Relaxed structures: HfWO5

A uniaxial stress strained HfWO5 along [100]. Positive strain is tensile. Indices refer to the conventional cell of the ordered crystal (Pm). The atoms and the rest of the lattice relaxed, so that the only stress is the imposed one.

HfWO5 (Pm), +0.75% uniaxial strain along [100], relaxed in PBE (VASP):
{"group": "Pm", "cell": {"a": 3.943, "b": 3.823, "c": 6.636, "beta": 99.68}, "sites": [["Hf", "1a", 0.3111, 0, 0.2109], ["O", "1a", 0.1962, 0, 0.8364], ["O", "1a", 0.5921, 0, 0.5135], ["O", "1a", 0.7582, 0, 0.0928], ["O", "1b", 0.2369, 0.5, 0.2617], ["O", "1b", 0.6863, 0.5, 0.7971], ["W", "1a", 0.7192, 0, 0.7876]]}

HfWO5 (Pm), +1.5% uniaxial strain along [100], relaxed in PBE (VASP):
{"group": "Pm", "cell": {"a": 3.973, "b": 3.821, "c": 6.615, "beta": 99.82}, "sites": [["Hf", "1a", 0.3116, 0, 0.2104], ["O", "1a", 0.195, 0, 0.8366], ["O", "1a", 0.5918, 0, 0.5133], ["O", "1a", 0.7572, 0, 0.0934], ["O", "1b", 0.2354, 0.5, 0.2602], ["O", "1b", 0.6865, 0.5, 0.7976], ["W", "1a", 0.7224, 0, 0.7885]]}

HfWO5 (Pm), +2.25% uniaxial strain along [100], relaxed in PBE (VASP):
{"group": "Pm", "cell": {"a": 4.002, "b": 3.819, "c": 6.595, "beta": 99.96}, "sites": [["Hf", "1a", 0.3123, 0, 0.2101], ["O", "1a", 0.1938, 0, 0.8368], ["O", "1a", 0.5915, 0, 0.5131], ["O", "1a", 0.7561, 0, 0.0939], ["O", "1b", 0.2339, 0.5, 0.2587], ["O", "1b", 0.6868, 0.5, 0.7981], ["W", "1a", 0.7255, 0, 0.7893]]}

HfWO5 (Pm), +2.25% uniaxial strain along [100], other dimensions held, relaxed in PBE (VASP):
{"group": "Pm", "cell": {"a": 4.003, "b": 3.825, "c": 6.663, "beta": 99.74}, "sites": [["Hf", "1a", 0.315, 0, 0.211], ["O", "1a", 0.1923, 0, 0.8364], ["O", "1a", 0.5896, 0, 0.5152], ["O", "1a", 0.7559, 0, 0.0924], ["O", "1b", 0.2366, 0.5, 0.2579], ["O", "1b", 0.6864, 0.5, 0.7982], ["W", "1a", 0.7242, 0, 0.789]]}
